Relaxed structures: SmCo2Al3

Biaxial strain was applied to SmCo2Al3 in the (0001) plane. Positive strain is tensile. The atoms and the rest of the lattice relaxed, so that the only stress is the imposed one.

SmCo2Al3 (P6/mmm), spin-polarized, relaxed in PBEsol (VASP):
{"group": "P6/mmm", "cell": {"a": 5.383, "c": 3.774}, "sites": [["Al", "3g", 0, 0.5, 0.5], ["Co", "2c", "1/3", "2/3", 0], ["Sm", "1a", 0, 0, 0]]}

SmCo2Al3 (P6/mmm), +0.5% biaxial strain in the (0001) plane, spin-polarized, relaxed in PBEsol (VASP):
{"group": "P6/mmm", "cell": {"a": 5.409, "c": 3.757}, "sites": [["Al", "3g", 0, 0.5, 0.5], ["Co", "2c", "1/3", "2/3", 0], ["Sm", "1a", 0, 0, 0]]}

SmCo2Al3 (P6/mmm), +1% biaxial strain in the (0001) plane, spin-polarized, relaxed in PBEsol (VASP):
{"group": "P6/mmm", "cell": {"a": 5.436, "c": 3.739}, "sites": [["Al", "3g", 0, 0.5, 0.5], ["Co", "2c", "1/3", "2/3", 0], ["Sm", "1a", 0, 0, 0]]}

SmCo2Al3 (P6/mmm), +1.5% biaxial strain in the (0001) plane, spin-polarized, relaxed in PBEsol (VASP):
{"group": "P6/mmm", "cell": {"a": 5.463, "c": 3.721}, "sites": [["Al", "3g", 0, 0.5, 0.5], ["Co", "2c", "1/3", "2/3", 0], ["Sm", "1a", 0, 0, 0]]}

SmCo2Al3 (P6/mmm), +1.5% biaxial strain in the (0001) plane, other dimensions held, spin-polarized, relaxed in PBEsol (VASP):
{"group": "P6/mmm", "cell": {"a": 5.463, "c": 3.774}, "sites": [["Al", "3g", 0, 0.5, 0.5], ["Co", "2c", "1/3", "2/3", 0], ["Sm", "1a", 0, 0, 0]]}
